Crystal record: Pb2GeSe4 (Ama2)

This crystal was built from Sr2GeSe4 (Ama2) by replacing Sr by Pb.

Structure relaxed by r2SCAN in the program VASP. Also run on that structure: the hybrid HSE06 (VASP). Relaxed separately: PBEsol (VASP) and the machine-learned potential PET-OMAD-S.

Computing times, on virtual CPUs of a shared AMD EPYC server
Method | k-points | One run
r2SCAN (VASP) | 3×5×5 | not given
r2SCAN (GPAW) | 3×5×5 | 26 min on 8 CPUs
PBEsol (VASP) | 3×5×5 | not given
LAK (VASP) | 3×5×5 | not given
HSE06 (VASP) | 2×3×3 | not given
PET-OMAD-S | n/a | under 1 s on 1 CPU
One run is the wall time to compute the 14-atom cell from scratch, at fixed geometry with those k-points, plus any analysis of its bands, orbitals and charges, which differs between methods.

Spin-orbit coupling is left out of the properties listed below, though the crystal holds Pb.

The crystal is orthorhombic (Ama2). Its primitive cell in POSCAR format:
Pb2GeSe4
1.0
10.1554 0 0
0 5.203 3.7996
0 -5.203 3.7996
Ge Se Pb
2 8 4
Direct
0.25 0.2321 0.6905
0.75 0.6905 0.2321
0.25 0.8781 0.7307
0.75 0.7307 0.8781
0.25 0.1945 0.3115
0.75 0.3115 0.1945
0.0598 0.4188 0.8618
0.9402 0.8618 0.4188
0.4402 0.4188 0.8618
0.5598 0.8618 0.4188
0 0.0117 0.0117
0.5 0.0117 0.0117
0.25 0.6202 0.238
0.75 0.238 0.6202

Ge has 4 Se at 2.36 to 2.38 Å.

At 0 K, PET-OMAD-S finds a vibration that is very soft or unstable.

Property | Method and value
Band gap (eV) | r2SCAN gives 1.52, HSE06 gives 1.91, PBEsol gives 0.94
Formation energy (eV/atom) | r2SCAN gives −0.515, PBEsol gives −0.397, PET-OMAD-S gives −0.392
Volume per atom (Å³) | r2SCAN gives 28.68, PBEsol gives 27.15, PET-OMAD-S gives 27.17
Bulk modulus (GPa) | PET-OMAD-S gives 29
Harmonic-mean electron mass (m_e) | r2SCAN gives 0.406, PBEsol gives 0.344
Harmonic-mean hole mass (m_e) | r2SCAN gives 0.66, PBEsol gives 0.51

In r2SCAN the gap is indirect; the valence edge is mainly Se p.